Relaxed structures: NaScO2

In NaScO2, every Na atom was replaced by K or Cu. Each began in the structure of NaScO2, and the atoms and the lattice relaxed within its symmetry.

CuScO2 (R-3m), unstable to distortion according to a learned potential, relaxed in LDA (Quantum ESPRESSO):
{"group": "R-3m", "cell": {"a": 3.148, "c": 14.094}, "sites": [["Cu", "3b", 0, 0, 0.5], ["O", "6c", 0, 0, 0.2582], ["Sc", "3a", 0, 0, 0]]}

CuScO2 (R-3m), held on the lattice of NaScO2, relaxed in LDA (Quantum ESPRESSO):
{"group": "R-3m", "cell": {"a": 3.113, "c": 15.931}, "sites": [["Cu", "3b", 0, 0, 0.5], ["O", "6c", 0, 0, 0.2641], ["Sc", "3a", 0, 0, 0]]}
